Zn3Al2 (I4/mmm)

This crystal was derived from Pd3Al2 (I4/mmm) by replacing Pd by Zn.

Our DFT code relaxed the cell in r2SCAN, with our DFT code's soft PAW datasets, plane waves to 500 eV, Gaussian smearing of 0.1 eV. A copy was also relaxed with PBEsol (our DFT code).

Computing times, on virtual CPUs of a shared AMD EPYC server
Method | k-points | One run
r2SCAN (our DFT code) | 12×12×12 | 53 s on 1 CPU
PBEsol (our DFT code) | 12×12×12 | 37 s on 1 CPU
r2SCAN-L (VASP) | 12×12×12 | not given
r2SCAN+rVV10 (VASP) | 12×12×12 | not given
HSE06 (our DFT code) | 10×10×10 | 47 s on 6 CPUs
One run is the wall time to compute the 5-atom cell from scratch, at fixed geometry with those k-points, plus any analysis of its bands, orbitals and charges, which differs between methods.

The cell's proportions changed by 42% as it relaxed. The plasma energy is the unscreened one, from the bands' slopes on the Fermi surface, which was sampled on a fine grid of its own, and not on the k-mesh. It is not the plasmon's energy, which is shifted by transitions between bands. Among metals that have been measured, Drude fits to optical data mostly come within 10% of such values for simple and noble metals. They are up to about 40% lower for transition metals and their compounds, and lower still for strongly correlated ones. The mean over directions is a root mean square. The resistivity is only the part that phonons cause in a perfect, ordered crystal, by the Boltzmann equation with harmonic phonons and no thermal expansion. In tests, half of 74 compounds measured 1.1 to 2 times r2SCAN's value, or 1.2 to 2.1 times PBEsol's, in part from their defects. A quarter measured more, carbides often several times as much, and a few about a third less than was computed. The mean over directions is the inverse of the mean conductivity, and is near a polycrystal's value.

The crystal is tetragonal (I4/mmm). Its primitive cell in JSON:
{"lattice_angstrom": [[0.0, -2.7727, 0.0], [-2.7727, 0.0, 0.0], [1.3864, -1.3864, -9.8451]], "species": ["Al", "Al", "Zn", "Zn", "Zn"], "fractional": [[0.398, 0.602, 0.2039], [0.602, 0.398, 0.7961], [0.0, 0.0, 0.0], [0.2018, 0.7982, 0.5964], [0.7982, 0.2018, 0.4036]]}

At 0 K, r2SCAN finds no imaginary vibration in a supercell of 625 atoms. In r2SCAN it is unstable against its elements.

Property | Method and value
Formation energy (eV/atom) | r2SCAN gives 0.039, PBEsol gives 0.024
Volume per atom (Å³) | r2SCAN gives 15.14, PBEsol gives 15.08
Resistivity from phonons at 300 K (mean over directions), in μΩ cm | r2SCAN gives 4.05, PBEsol gives 3.99
Drude plasma energy (mean over directions), in eV | r2SCAN gives 10.94, PBEsol gives 10.90

It has no band gap in r2SCAN. It has none in HSE06 either.